Monoclinic Bi2P2Te4IBr3 from first principles

Bi2P2Te4IBr3 was built from BiAsSe2I2 (Pm) by replacing As by P, then replacing Se by Te, then replacing 75% of the I by Br in an ordered pattern.

Method
Our DFT code relaxed the cell in r2SCAN+D3(BJ), with our DFT code's soft PAW datasets, plane waves to 500 eV, Gaussian smearing of 0.02 eV. That geometry also served for G0W0@r2SCAN (VASP).

Computing times, on virtual CPUs of a shared AMD EPYC server
Method | k-points | One run
r2SCAN+D3(BJ) (our DFT code) | 4×4×4 | 3.2 min on 1 CPU
r2SCAN+rVV10 (VASP) | 4×4×4 | not given
B3PW91 (VASP) | 2×2×2 | not given
HSE06+D3(BJ) (our DFT code) | 2×2×2 | 63 s on 1 CPU
G0W0@r2SCAN (VASP) | 2×2×2 | not given
evGW@r2SCAN (VASP) | 2×2×2 | not given
One run is the wall time to compute the 12-atom cell from scratch, at fixed geometry with those k-points, plus any analysis of its bands, orbitals and charges, which differs between methods. Semilocal runs correct the energies, forces and stresses of HSE06+D3(BJ) (our DFT code) for a coarse k-mesh, and a single run's time leaves them out.

The G0W0@r2SCAN k-mesh misses a band edge, which was reached by a step of 0.15 eV along the r2SCAN+D3(BJ) bands. Spin-orbit coupling is left out of the properties listed below, though the crystal holds Bi, I and Te. The formation energy's elemental references include the Br2 molecule, the I2 molecule and orthorhombic P.

Properties
Property | Method and value
Band gap (eV) | r2SCAN+D3(BJ) gives 0.60, G0W0@r2SCAN gives 0.97
Formation energy (eV/atom) | r2SCAN+D3(BJ) gives −0.347
Volume per atom (Å³) | r2SCAN+D3(BJ) gives 32.66

In r2SCAN+D3(BJ) the gap is indirect; the valence edge is mainly Te p. evGW@r2SCAN tends to overestimate gaps. The self-consistent evGW@r2SCAN in the program VASP gives a band gap of 1.08 eV. The hybrid B3PW91 in the program VASP disagrees on the band gap, giving 1.27 eV. The hybrid HSE06+D3(BJ) in our DFT code disagrees on the volume per atom, giving 30.21 Å³.

Stability
At 0 K, r2SCAN+D3(BJ) finds no imaginary vibration at the zone centre.

Structure
Monoclinic, Cm (No. 8), with a = 13.336 Å, b = 8.094 Å, c = 9.669 Å, β = 131.3°
P 2a (0.5388, 0, 0.563), 2a (0.0392, 0, 0.568)
Te 4b (0.2030, 0.248, 0.662), 2a (0.0347, 0, 0.828), 2a (0.5311, 0, 0.820)
Br 4b (0.2959, 0.247, 0.355), 2a (0.9700, 0, 0.159)
I 2a (0.4895, 0, 0.169)
Bi 4b (0.2616, 0.252, 0.034)